Ge2TiSbTe5 (P3m1)

The starting structure is that of Ge2Sb2Te5 (P-3m1), with 1/2 of the Sb replaced by Ti in one ordered arrangement.

Method
Structure relaxed by rev-vdW-DF2 in the program VASP.

Computing times, on virtual CPUs of a shared server
Method | k-points | One run
rev-vdW-DF2 (VASP) | 9×9×2 | 3.9 min on 6 CPUs
One run is the wall time to compute the 9-atom cell from scratch, at fixed geometry with those k-points, plus any analysis of its bands, orbitals and charges, which differs between methods.

The density of states is a broadened average over interpolated bands, and can be 20% or more from the value at the Fermi level itself. The orbitals' densities at the program's own Fermi level add up to more than the rev-vdW-DF2 density of states. Two such values in three are over 10% too low, and some by half. The spins were started parallel, and another order may lie lower.

Properties
Formation energy (eV/atom): rev-vdW-DF2 gives −0.229
Spin moment per atom (μB): rev-vdW-DF2 gives 0.11
Volume per atom (Å³): rev-vdW-DF2 gives 28.14
Density of states at E_F (states/eV per atom): rev-vdW-DF2 gives 0.38

It has no band gap in rev-vdW-DF2, and the states at the Fermi level are mainly Ti d.

Structure
The crystal is trigonal, P3m1 (No. 156), with a = 4.150 Å, c = 16.983 Å. Its sites are Ti 1a (0, 0, 0.6815); Ge 1b (1/3, 2/3, 0.8952), 1c (2/3, 1/3, 0.1039); Sb 1a (0, 0, 0.3294); Te 1a (0, 0, 0.9894), 1c (2/3, 1/3, 0.7785), 1b (1/3, 2/3, 0.1976), 1b (1/3, 2/3, 0.5930), 1c (2/3, 1/3, 0.4316).